Magnetic moments of NaCr4AgO8 (Pmmn)

The starting structure is that of NaCo2O4 (Pmmn), with Co replaced by Cr, and the Na on one of its sites replaced by Ag.

VASP relaxed the atoms and the lattice in PBE+U, with PBE PAW potentials (O, Na_pv, Cr_pv, Ag), a 520 eV cutoff, Gaussian smearing of 0.05 eV, U = 3.7 eV on Cr d and 4×2×5 k-points along the computed cell's own vectors. r2SCAN was run once at that geometry, with no U, from the same starting spins. Its potential for Cr has the 3p shell in the core. The spins are collinear and spin–orbit coupling is left out, so no moment has an orbital part. An atom's moment is the part within a sphere round it, so the atoms' moments needn't add up to the cell's. In a test, such moments on V to Ni lay typically 0.2 to 0.4 μB from measured ordered moments. In a test, a search of spin orders like the one below ended with antiparallel spins for three in four known antiferromagnets, and with parallel ones for seven in eight ferromagnets.

Computing times, on virtual CPUs of a shared Intel Xeon server
Method | k-points | Work | Runs | Total CPU time
PBE+U (VASP) | 4×2×5 | 1 cell of 28 atoms, relaxed | 5 | 9.1 h
r2SCAN (VASP) | 4×2×5 | 1 cell of 28 atoms, fixed geometry | 1 | 2 h
A total includes any relaxation, mostly from another method's geometry, and further runs for band edges, spin states, other properties or references, whose cells and meshes can differ.

A machine-learned potential finds that the relaxed structure, once disturbed, distorts and gains about 16 meV per atom or more. The PBE+U formation energy is against the pure elements, each relaxed by the same method but with no U on Cr. It includes the fitted corrections of Wang et al. (2021) that the Materials Project uses: −0.687 eV for each O and −1.999 eV for each Cr. In a test on known compounds, such values lay typically 0.05 eV per atom from measured enthalpies, and over 0.18 in one case of ten. It doesn't show whether the crystal is stable against other compounds.

The crystal is orthorhombic (Pmmn). Its 28-atom cell in extended XYZ format, in Å:
28
Lattice="5.9792 0 0 0 11.5273 0 0 0 5.1059" pbc="T T T"
O 4.47 1.839 4.297
O 1.51 9.688 4.297
O 1.48 3.925 0.809
O 4.499 7.603 0.809
O 4.499 3.925 0.809
O 1.48 7.603 0.809
O 1.51 1.839 4.297
O 4.47 9.688 4.297
O 0 3.832 3.507
O 0 7.695 3.507
O 2.99 1.931 1.599
O 2.99 9.596 1.599
O 0 9.64 1.674
O 0 1.888 1.674
O 2.99 7.651 3.432
O 2.99 3.876 3.432
Na 2.99 0 0.1
Na 0 5.764 5.006
Cr 4.484 2.882 2.553
Cr 1.495 8.645 2.553
Cr 1.495 2.882 2.553
Cr 4.484 8.645 2.553
Cr 2.99 2.963 0.005
Cr 2.99 8.564 0.005
Cr 0 2.801 5.101
Cr 0 8.726 5.101
Ag 0 0 3.086
Ag 2.99 5.764 2.02

Spin moments in μB, in the same order of atoms:
PBE+U: −0.05 −0.05 −0.05 −0.05 −0.05 −0.05 −0.05 −0.05 −0.08 −0.08 −0.08 −0.08 −0.08 −0.08 −0.08 −0.08 0.00 0.00 2.94 2.94 2.94 2.94 2.25 2.25 2.25 2.25 −0.04 −0.04
r2SCAN: −0.04 −0.04 −0.04 −0.04 −0.04 −0.04 −0.04 −0.04 −0.07 −0.07 −0.07 −0.07 −0.08 −0.08 −0.08 −0.08 0.00 0.00 2.73 2.73 2.73 2.73 2.42 2.42 2.42 2.42 −0.04 −0.04

Net spin moment of the 28-atom cell: PBE+U gives 20.00 μB, r2SCAN gives 20.00 μB
Formation energy: PBE+U gives −1.941 eV/atom
Volume: PBE+U gives 12.57 Å³ per atom

In PBE+U the state given has parallel spins, and a gap at the computed k-points. Its spins started with sizes of 4 μB on Cr. The crystal was first relaxed from a start with parallel spins, and two other patterns of signs were then tried at that geometry. The first state is the one given. The nearest other had antiparallel spins that cancel, and lay within 1 meV per atom of Cr of it, above or below. So small a difference leaves the true order open. The relaxation kept the symmetry of the atoms and their starting spins. Any distortions of under 0.02 Å were then averaged out.